Relaxed structures: W3Au

In W3Au, a fraction x of the W atoms was replaced by Ta. Every composition used one cell of 8 atoms with 6 of these sites, and the atoms and the lattice relaxed.

TaW5Au2 (P-4m2), relaxed in PBEsol:
{"group": "P-4m2", "cell": {"a": 5.044, "c": 5.045}, "sites": [["Au", "2g", 0, 0.5, 0.2466], ["Ta", "1a", 0, 0, 0], ["W", "1d", 0, 0, 0.5], ["W", "4k", 0.2502, 0.5, 0.7434]]}

Ta2WAu (Ama2), relaxed in PBEsol:
{"group": "Ama2", "cell": {"a": 5.136, "b": 7.239, "c": 7.233}, "sites": [["Au", "4b", 0.25, 0.2549, 0.7506], ["Ta", "4a", 0, 0, 0.5078], ["Ta", "4b", 0.25, 0.128, 0.1208], ["W", "4b", 0.25, 0.3778, 0.3707]]}

Ta5WAu2 (P-4m2), relaxed in PBEsol:
{"group": "P-4m2", "cell": {"a": 5.157, "c": 5.138}, "sites": [["Au", "2g", 0, 0.5, 0.2553], ["Ta", "1c", 0.5, 0.5, 0.5], ["Ta", "4j", 0, 0.2498, 0.757], ["W", "1b", 0.5, 0.5, 0]]}
